Computed properties of BeHgGe2P4 (I-4)

BeHgGe2P4 was modelled from BeCdGe2P4 (I-4) by replacing Cd by Hg.

Structure relaxed by r2SCAN in our DFT code. Also run on that structure: G0W0@PBE (VASP). Relaxed separately: PBEsol (our DFT code).

Computing times, on virtual CPUs of a shared AMD EPYC server
Method | k-points | One run
r2SCAN (our DFT code) | 9×9×9 | 2.3 min on 1 CPU
PBEsol (our DFT code) | 9×9×9 | 77 s on 1 CPU
r2SCAN+D3(BJ) (VASP) | 9×9×9 | not given
MS0 (VASP) | 9×9×9 | not given
HSE06 (our DFT code) | 9×9×9 | 89 s on 12 CPUs
HISS (our DFT code) | 9×9×9 | 1.8 min on 12 CPUs
G0W0@PBE (VASP) | 4×4×4 | not given
One run is the wall time to compute the 8-atom cell from scratch, at fixed geometry with those k-points, plus any analysis of its bands, orbitals and charges, which differs between methods.

The G0W0@PBE gap is rough, as its basis and k-mesh aren't fully converged. Spin-orbit coupling is left out of the properties listed below, though the crystal holds Hg. The formation energy's elemental references include orthorhombic P.

Property | Method and value
Band gap (eV) | r2SCAN gives 1.13, G0W0@PBE gives 1.52, PBEsol gives 0.79
Formation energy (eV/atom) | r2SCAN gives −0.141, PBEsol gives −0.113
Volume per atom (Å³) | r2SCAN gives 19.82, PBEsol gives 19.56
Harmonic-mean hole mass (m_e) | r2SCAN gives 0.21

In r2SCAN the gap is indirect; the valence edge is mainly P p. The hybrid HISS in our DFT code disagrees on the band gap, giving 1.92 eV.

At 0 K, r2SCAN finds no imaginary vibration at the zone centre.

The crystal is tetragonal (I-4). Its primitive cell in fractional coordinates:
a, b, c = 6.603, 6.603, 6.603 Å; α, β, γ = 131.41°, 131.41°, 71.16°
Be 0 0 0
P 0.6606 0.1383 0.0284
P 0.8617 0.8901 0.5223
P 0.1099 0.6322 0.9716
P 0.3678 0.3394 0.4777
Ge 0.5 0.5 0
Ge 0.75 0.25 0.5
Hg 0.25 0.75 0.5

Be has 4 P at 2.21 Å; Hg has 4 P at 2.50 Å; Ge has 4 P at 2.32 to 2.36 Å.